Relaxed structures: ZrMn2

In ZrMn2, a fraction x of the Zr atoms was replaced by Hf. Every composition used one cell of 12 atoms with 4 of these sites, and the atoms and the lattice relaxed.

ZrMn2 (P63/mmc), spin-polarized, relaxed in PBEsol (Quantum ESPRESSO):
{"group": "P6_3/mmc", "cell": {"a": 4.857, "c": 8.094}, "sites": [["Mn", "2a", 0, 0, 0], ["Mn", "6h", 0.1697, 0.3394, 0.75], ["Zr", "4f", "1/3", "2/3", 0.0632]]}
